Relaxed structures: HgMgSeTe

In HgMgSeTe, every Hg atom was replaced by Ge or Cd. Each began in the structure of HgMgSeTe, and the atoms and the lattice relaxed within its symmetry.

CdMgSeTe (P4/mmm), held on the lattice of HgMgSeTe, relaxed in PBEsol (GPAW):
{"group": "P4/mmm", "cell": {"a": 4.069, "c": 5.9}, "sites": [["Cd", "1a", 0, 0, 0], ["Mg", "1d", 0.5, 0.5, 0.5], ["Se", "1b", 0, 0, 0.5], ["Te", "1c", 0.5, 0.5, 0]]}
